Computed properties of Co2Cu (C2/m)

The starting structure is that of Co (P6_3/mmc), with 1/3 of the Co replaced by Cu in one ordered arrangement.

VASP relaxed the cell in PBE, with PBE PAW potentials (Co, Cu), a 500 eV cutoff, Gaussian smearing of 0.1 eV. A copy was also relaxed with the machine-learned potential MACE-MPA-0.

Computing times, on virtual CPUs of a shared server
Method | k-points | One run
PBE (VASP) | 14×14×6 | 3.2 min on 8 CPUs
MACE-MPA-0 | n/a | under 1 s on 1 CPU
One run is the wall time to compute the 6-atom cell from scratch, at fixed geometry with those k-points, plus any analysis of its bands, orbitals and charges, which differs between methods.

The density of states is a broadened average over interpolated bands, and can be 20% or more from the value at the Fermi level itself. Bulk Co2Cu was computed with parallel spins. At its relaxed geometry under PBE, one antiparallel start ends about 225 meV per magnetic atom higher, and no other order was tried.

The crystal is monoclinic (C2/m). Its primitive cell in POSCAR format:
Co2Cu
1.0
0 -2.557 0
-4.6864 1.2785 -0.0101
1.569 0 -5.6272
Co Cu
4 2
Direct
0.3022 0.6045 0.3644
0.6978 0.3955 0.6356
0.3513 0.7026 0.9635
0.6487 0.2974 0.0365
0.0229 0.0458 0.2984
0.9771 0.9542 0.7016

At 0 K, MACE-MPA-0 finds no imaginary vibration in a supercell of 48 atoms. In PBE it is unstable against its elements.

Formation energy (eV/atom): PBE gives 0.125, MACE-MPA-0 gives 0.119
Spin moment per atom (μB): PBE gives 1.06
Volume per atom (Å³): PBE gives 11.25, MACE-MPA-0 gives 11.30
Bulk modulus (GPa): MACE-MPA-0 gives 161
Density of states at E_F (states/eV per atom): PBE gives 0.87

It has no band gap in PBE, and the states at the Fermi level are mainly Co d. Local-orbital LDA in the program SIESTA disagrees on the volume per atom, giving 10.30 Å³.